Relaxed structures: Ga2O3

In Ga2O3, a fraction x of the Ga atoms was replaced by Al. Every composition used one cell of 10 atoms with 4 of these sites, and the atoms and the lattice relaxed.

AlGaO3 (C2/m), relaxed in PBEsol (VASP):
{"group": "C2/m", "cell": {"a": 12.11, "b": 3.0, "c": 5.718, "beta": 103.48}, "sites": [["Al", "4i", 0.0894, 0, 0.7938], ["Ga", "4i", 0.1567, 0.5, 0.3137], ["O", "4i", 0.0096, 0.5, 0.7455], ["O", "4i", 0.1602, 0, 0.1011], ["O", "4i", 0.1716, 0, 0.5687]]}
